Relaxed structures: CdHfO3

In CdHfO3 at 6 GPa, every Cd atom was replaced by Zn or Hg. Each began in the structure of CdHfO3, and the atoms and the lattice relaxed at 6 GPa within its symmetry.

CdHfO3 (R-3), at 6 GPa, relaxed in r2SCAN (VASP):
{"group": "R-3", "cell": {"a": 5.47, "c": 14.65}, "sites": [["Cd", "6c", 0, 0, 0.3654], ["Hf", "6c", 0, 0, 0.1501], ["O", "18f", 0.0211, 0.6352, 0.4228]]}

CdHfO3 (R-3), at 6 GPa, relaxed in PBEsol (VASP):
{"group": "R-3", "cell": {"a": 5.459, "c": 14.548}, "sites": [["Cd", "6c", 0, 0, 0.3659], ["Hf", "6c", 0, 0, 0.15], ["O", "18f", 0.0219, 0.6362, 0.4226]]}

ZnHfO3 (R-3), at 6 GPa, relaxed in r2SCAN (VASP):
{"group": "R-3", "cell": {"a": 5.285, "c": 13.789}, "sites": [["Hf", "6c", 0, 0, 0.1454], ["O", "18f", 0.0056, 0.7009, 0.7518], ["Zn", "6c", 0, 0, 0.3622]]}

ZnHfO3 (R-3), at 6 GPa, relaxed in PBEsol (VASP):
{"group": "R-3", "cell": {"a": 5.281, "c": 13.708}, "sites": [["Hf", "6c", 0, 0, 0.1453], ["O", "18f", 0.005, 0.7011, 0.7516], ["Zn", "6c", 0, 0, 0.3627]]}

HgHfO3 (R-3), at 6 GPa, relaxed in r2SCAN (VASP):
{"group": "R-3", "cell": {"a": 5.554, "c": 14.704}, "sites": [["Hf", "6c", 0, 0, 0.1526], ["Hg", "6c", 0, 0, 0.3752], ["O", "18f", 0.0179, 0.6254, 0.4236]]}

HgHfO3 (R-3), at 6 GPa, relaxed in PBEsol (VASP):
{"group": "R-3", "cell": {"a": 5.543, "c": 14.558}, "sites": [["Hf", "6c", 0, 0, 0.1523], ["Hg", "6c", 0, 0, 0.3759], ["O", "18f", 0.0188, 0.3925, 0.423]]}
